Eu3Zn6As4P2 (C2/m)

This crystal was modelled from EuZn2P2 (P-3m1) by replacing 66.7% of the P by As in an ordered pattern.

Structure relaxed by PBEsol in a DFT program. Also run on that structure: r2SCAN. Relaxed separately: the machine-learned potential MACE-MPA-0.

Computing times, on virtual CPUs of a shared Intel Xeon (Granite Rapids) server
Method | k-points | One run
PBEsol | 5×6×6 | 2.4 min on 16 CPUs
r2SCAN | 5×6×6 | 4.1 min on 16 CPUs
MACE-MPA-0 | n/a | under 1 s on 1 CPU
One run is the wall time to compute the 15-atom cell from scratch, at fixed geometry with those k-points, plus any analysis of its bands, orbitals and charges, which differs between methods.

The density of states is a broadened average over interpolated bands, and can be 20% or more from the value at the Fermi level itself. The orbitals' densities at the program's own Fermi level add up to more than the PBEsol density of states. Two such values in three are over 10% too low, and some by half. The formation energy's elemental references include orthorhombic P. PBEsol: Without U the 4f levels lie too near the Fermi level. r2SCAN: Without U the 4f levels lie too near the Fermi level. Bulk Eu3Zn6As4P2 was computed with parallel spins. At its relaxed geometry under PBEsol, the lower of two antiparallel starts ends about 30 meV per magnetic atom higher, and no other order was tried.

{"space_group": "C2/m (No. 12)", "abc_angstrom": [7.137, 12.356, 6.84], "angles": [90, 90.12, 90], "sites": [["As", "8j", 0.3339, 0.1666, 0.2638], ["P", "4i", 0.1653, 0, 0.7368], ["Zn", "8j", 0.1721, 0.338, 0.3613], ["Zn", "4i", 0.1587, 0, 0.3697], ["Eu", "4g", 0, 0.1633, 0], ["Eu", "2b", 0, 0.5, 0]]}

Property | PBEsol | MACE-MPA-0 | r2SCAN
Formation energy (eV/atom) | −0.711 | −0.713 | n/a
Spin moment per atom (μB) | 1.40 | n/a | 1.40
Volume per atom (Å³) | 20.11 | 21.35 | n/a
Bulk modulus (GPa) | n/a | 61 | n/a
Density of states within 0.4 eV of E_F (states/eV per atom) | 0.54 | n/a | 0.38

It has no band gap in PBEsol, and the states at the Fermi level are mainly Eu f and Eu d.

At 0 K, MACE-MPA-0 finds no imaginary vibration at the zone centre.